Relaxed structures: CaLa2CoBi

In CaLa2CoBi, one La atom in 12 was replaced by Sr, Ba or Ce. All runs used one cell of 30 atoms, in which the atoms and the lattice relaxed.

CaLa2CoBi (P2/m), relaxed in r2SCAN:
{"group": "P2/m", "cell": {"a": 5.103, "b": 5.1, "c": 5.603, "beta": 90.01}, "sites": [["Bi", "1e", 0.5, 0.5, 0], ["Ca", "1a", 0, 0, 0], ["Co", "1c", 0, 0, 0.5], ["La", "1f", 0, 0.5, 0.5], ["La", "1g", 0.5, 0, 0.5]]}

CaLa2CoBi (P2/m), relaxed in PBEsol:
{"group": "P2/m", "cell": {"a": 5.064, "b": 5.062, "c": 5.485, "beta": 90.01}, "sites": [["Bi", "1e", 0.5, 0.5, 0], ["Ca", "1a", 0, 0, 0], ["Co", "1c", 0, 0, 0.5], ["La", "1f", 0, 0.5, 0.5], ["La", "1g", 0.5, 0, 0.5]]}

Sr substituting for La in CaLa2CoBi (P2/m), 1 in 12, relaxed in r2SCAN:
{"group": "C2/m", "cell": {"a": 15.109, "b": 10.348, "c": 12.263, "beta": 113.02}, "sites": [["Bi", "4i", 0.0837, 0, 0.3377], ["Bi", "4i", 0.0838, 0.5, 0.3336], ["Bi", "4i", 0.2474, 0.5, 0.001], ["Ca", "4f", 0.25, 0.25, 0.5], ["Ca", "8j", 0.0829, 0.2488, 0.8337], ["Co", "4g", 0, 0.2197, 0], ["Co", "8j", 0.1706, 0.2523, 0.6712], ["La", "2a", 0, 0, 0], ["La", "4h", 0, 0.248, 0.5], ["La", "4i", 0.1642, 0.5, 0.6644], ["La", "4i", 0.167, 0, 0.6662], ["La", "8j", 0.1684, 0.247, 0.1675], ["Sr", "2b", 0, 0.5, 0]]}

Sr substituting for La in CaLa2CoBi (P2/m), 1 in 12, relaxed in PBEsol:
{"group": "C2/m", "cell": {"a": 14.901, "b": 10.234, "c": 12.049, "beta": 112.38}, "sites": [["Bi", "4i", 0.0846, 0, 0.3357], ["Bi", "4i", 0.0849, 0.5, 0.3347], ["Bi", "4i", 0.2495, 0.5, 0.0007], ["Ca", "4f", 0.25, 0.25, 0.5], ["Ca", "8j", 0.0819, 0.2499, 0.8325], ["Co", "4g", 0, 0.2238, 0], ["Co", "8j", 0.1664, 0.2515, 0.667], ["La", "2a", 0, 0, 0], ["La", "4h", 0, 0.249, 0.5], ["La", "4i", 0.1665, 0.5, 0.6648], ["La", "4i", 0.1669, 0, 0.6666], ["La", "8j", 0.1676, 0.2485, 0.1655], ["Sr", "2b", 0, 0.5, 0]]}

Ba substituting for La in CaLa2CoBi (P2/m), 1 in 12, relaxed in r2SCAN:
{"group": "C2/m", "cell": {"a": 15.147, "b": 10.357, "c": 12.292, "beta": 113.06}, "sites": [["Ba", "2b", 0, 0.5, 0], ["Bi", "4i", 0.0831, 0, 0.3377], ["Bi", "4i", 0.0835, 0.5, 0.3384], ["Bi", "4i", 0.2495, 0, 0], ["Ca", "4f", 0.25, 0.25, 0.5], ["Ca", "8j", 0.0847, 0.2452, 0.8343], ["Co", "4g", 0, 0.2233, 0], ["Co", "8j", 0.1726, 0.2501, 0.6727], ["La", "2a", 0, 0, 0], ["La", "4h", 0, 0.2485, 0.5], ["La", "4i", 0.1633, 0.5, 0.6651], ["La", "4i", 0.1665, 0, 0.6644], ["La", "8j", 0.1676, 0.2471, 0.1684]]}

Ba substituting for La in CaLa2CoBi (P2/m), 1 in 12, relaxed in PBEsol:
{"group": "C2/m", "cell": {"a": 14.932, "b": 10.24, "c": 12.074, "beta": 112.4}, "sites": [["Ba", "2b", 0, 0.5, 0], ["Bi", "4i", 0.0839, 0, 0.3358], ["Bi", "4i", 0.0846, 0.5, 0.3384], ["Bi", "4i", 0.2481, 0, 0.9997], ["Ca", "4f", 0.25, 0.25, 0.5], ["Ca", "8j", 0.0837, 0.2468, 0.8333], ["Co", "4g", 0, 0.2274, 0], ["Co", "8j", 0.1692, 0.25, 0.6693], ["La", "2a", 0, 0, 0], ["La", "4h", 0, 0.2497, 0.5], ["La", "4i", 0.165, 0.5, 0.665], ["La", "4i", 0.1658, 0, 0.6643], ["La", "8j", 0.167, 0.2485, 0.1671]]}

Ba substituting for La in CaLa2CoBi (P2/m), 1 in 12, relaxed in HSE06:
{"group": "C2/m", "cell": {"a": 15.147, "b": 10.375, "c": 12.259, "beta": 112.6}, "sites": [["Ba", "2b", 0, 0.5, 0], ["Bi", "4i", 0.0832, 0.5, 0.3396], ["Bi", "4i", 0.0833, 0, 0.3387], ["Bi", "4i", 0.2497, 0, 0.0003], ["Ca", "4f", 0.25, 0.25, 0.5], ["Ca", "8j", 0.0839, 0.2448, 0.8341], ["Co", "4g", 0, 0.2209, 0], ["Co", "8j", 0.1761, 0.2497, 0.6764], ["La", "2a", 0, 0, 0], ["La", "4h", 0, 0.2468, 0.5], ["La", "4i", 0.1619, 0.5, 0.6645], ["La", "4i", 0.1678, 0, 0.6645], ["La", "8j", 0.1691, 0.2462, 0.1691]]}

Ce substituting for La in CaLa2CoBi (P2/m), 1 in 12, relaxed in r2SCAN:
{"group": "C2/m", "cell": {"a": 15.227, "b": 10.131, "c": 12.342, "beta": 112.91}, "sites": [["Bi", "4i", 0.0825, 0, 0.3295], ["Bi", "4i", 0.0828, 0.5, 0.3381], ["Bi", "4i", 0.2441, 0, 0.9999], ["Ca", "4f", 0.25, 0.25, 0.5], ["Ca", "8j", 0.0829, 0.2552, 0.8337], ["Ce", "2b", 0, 0.5, 0], ["Co", "4g", 0, 0.2891, 0], ["Co", "8j", 0.1733, 0.2485, 0.6738], ["La", "2a", 0, 0, 0], ["La", "4h", 0, 0.2549, 0.5], ["La", "4i", 0.1596, 0, 0.6654], ["La", "4i", 0.1696, 0.5, 0.6648], ["La", "8j", 0.1714, 0.2545, 0.1706]]}

Ce substituting for La in CaLa2CoBi (P2/m), 1 in 12, relaxed in PBEsol:
{"group": "C2/m", "cell": {"a": 14.981, "b": 10.042, "c": 12.111, "beta": 112.43}, "sites": [["Bi", "4i", 0.083, 0, 0.3297], ["Bi", "4i", 0.0843, 0.5, 0.3349], ["Bi", "4i", 0.2462, 0, 0.9998], ["Ca", "4f", 0.25, 0.25, 0.5], ["Ca", "8j", 0.0819, 0.2537, 0.8322], ["Ce", "2b", 0, 0.5, 0], ["Co", "4g", 0, 0.2831, 0], ["Co", "8j", 0.1674, 0.2487, 0.6678], ["La", "2a", 0, 0, 0], ["La", "4h", 0, 0.2545, 0.5], ["La", "4i", 0.1628, 0, 0.6657], ["La", "4i", 0.1707, 0.5, 0.6659], ["La", "8j", 0.1697, 0.2536, 0.1678]]}
